Relaxed structures: ZrSi3O8

One point defect at a time was put into ZrSi3O8: O vacancy (next to 3 Si); Si vacancy (site 2 of 2). The perfect cell has 24 atoms. Its lattice was held, and the atoms relaxed.

ZrSi3O8 (Cmmm), relaxed in r2SCAN (VASP):
{"group": "Cmmm", "cell": {"a": 6.005, "b": 6.299, "c": 5.723}, "sites": [["O", "4i", 0, 0.1732, 0], ["O", "4j", 0, 0.1948, 0.5], ["O", "8o", 0.2054, 0.5, 0.2816], ["Si", "2c", 0, 0.5, 0.5], ["Si", "4k", 0, 0, 0.2637], ["Zr", "2b", 0, 0.5, 0]]}

ZrSi3O8 (Cmmm), relaxed in AM05 (SIESTA):
{"group": "Cmmm", "cell": {"a": 6.033, "b": 6.309, "c": 5.741}, "sites": [["O", "4i", 0, 0.174, 0], ["O", "4j", 0, 0.1948, 0.5], ["O", "8o", 0.2044, 0.5, 0.2801], ["Si", "2c", 0, 0.5, 0.5], ["Si", "4k", 0, 0, 0.2629], ["Zr", "2b", 0, 0.5, 0]]}

A neutral O vacancy (next to 3 Si) in ZrSi3O8 (Cmmm), 24-atom cell, relaxed in r2SCAN (VASP):
{"group": "Imm2", "cell": {"a": 6.005, "b": 11.447, "c": 6.299}, "sites": [["O", "2a", 0, 0, 0.1894], ["O", "2a", 0, 0, 0.8036], ["O", "2b", 0, 0.5, 0.7945], ["O", "4d", 0, 0.2423, 0.1739], ["O", "4d", 0, 0.2539, 0.8268], ["O", "8e", 0.2027, 0.3923, 0.4896], ["O", "8e", 0.205, 0.1079, 0.5044], ["Si", "2a", 0, 0, 0.5151], ["Si", "2b", 0, 0.5, 0.5246], ["Si", "4d", 0, 0.1179, 0.0011], ["Si", "4d", 0, 0.386, 0.0011], ["Zr", "4d", 0, 0.2496, 0.4978]]}

A neutral O vacancy (next to 3 Si) in ZrSi3O8 (Cmmm), 24-atom cell, relaxed in PBEsol (VASP):
{"group": "Imm2", "cell": {"a": 6.024, "b": 11.451, "c": 6.3}, "sites": [["O", "2a", 0, 0, 0.192], ["O", "2a", 0, 0, 0.8039], ["O", "2b", 0, 0.5, 0.7956], ["O", "4d", 0, 0.2433, 0.1744], ["O", "4d", 0, 0.2532, 0.8264], ["O", "8e", 0.2027, 0.3916, 0.4901], ["O", "8e", 0.2049, 0.1084, 0.5043], ["Si", "2a", 0, 0, 0.5093], ["Si", "2b", 0, 0.5, 0.5233], ["Si", "4d", 0, 0.1183, 0], ["Si", "4d", 0, 0.3846, 0.0021], ["Zr", "4d", 0, 0.2495, 0.4986]]}

A neutral O vacancy (next to 3 Si) in ZrSi3O8 (Cmmm), 24-atom cell, relaxed in AM05 (SIESTA):
{"group": "Imm2", "cell": {"a": 6.033, "b": 11.483, "c": 6.309}, "sites": [["O", "2a", 0, 0, 0.7954], ["O", "2b", 0, 0.5, 0.1921], ["O", "2b", 0, 0.5, 0.8045], ["O", "4d", 0, 0.247, 0.8262], ["O", "4d", 0, 0.2566, 0.1751], ["O", "8e", 0.2019, 0.1086, 0.489], ["O", "8e", 0.2042, 0.3914, 0.5047], ["Si", "2a", 0, 0, 0.5226], ["Si", "2b", 0, 0.5, 0.5082], ["Si", "4d", 0, 0.1145, 0.0034], ["Si", "4d", 0, 0.3815, 0.9997], ["Zr", "4d", 0, 0.2504, 0.4992]]}

A neutral Si vacancy (site 2 of 2) in ZrSi3O8 (Cmmm), 24-atom cell, spin-polarized, relaxed in r2SCAN (VASP):
{"group": "Immm", "cell": {"a": 6.005, "b": 6.299, "c": 11.447}, "sites": [["O", "4g", 0, 0.1687, 0], ["O", "4h", 0, 0.2041, 0.5], ["O", "8l", 0, 0.1762, 0.2422], ["O", "8m", 0.2011, 0.5, 0.3874], ["O", "8m", 0.2352, 0.5, 0.1126], ["Si", "2b", 0, 0.5, 0.5], ["Si", "4i", 0, 0, 0.1238], ["Si", "4i", 0, 0, 0.3651], ["Zr", "4j", 0, 0.5, 0.228]]}

A neutral Si vacancy (site 2 of 2) in ZrSi3O8 (Cmmm), 24-atom cell, spin-polarized, relaxed in PBEsol (VASP) (doubtful):
{"group": "Immm", "cell": {"a": 6.024, "b": 6.3, "c": 11.451}, "sites": [["O", "4g", 0, 0.1705, 0], ["O", "4h", 0, 0.2035, 0.5], ["O", "8l", 0, 0.176, 0.2458], ["O", "8m", 0.2019, 0.5, 0.387], ["O", "8m", 0.2289, 0.5, 0.1123], ["Si", "2b", 0, 0.5, 0.5], ["Si", "4i", 0, 0, 0.1249], ["Si", "4i", 0, 0, 0.3767], ["Zr", "4j", 0, 0.5, 0.2294]]}

A neutral Si vacancy (site 2 of 2) in ZrSi3O8 (Cmmm), 24-atom cell, spin-polarized, relaxed in AM05 (SIESTA) (doubtful):
{"group": "Immm", "cell": {"a": 6.033, "b": 6.309, "c": 11.483}, "sites": [["O", "4g", 0, 0.1725, 0], ["O", "4h", 0, 0.2032, 0.5], ["O", "8l", 0, 0.1765, 0.2454], ["O", "8m", 0.2013, 0.5, 0.3869], ["O", "8m", 0.2288, 0.5, 0.1123], ["Si", "2b", 0, 0.5, 0.5], ["Si", "4i", 0, 0, 0.1246], ["Si", "4i", 0, 0, 0.3759], ["Zr", "4j", 0, 0.5, 0.2291]]}
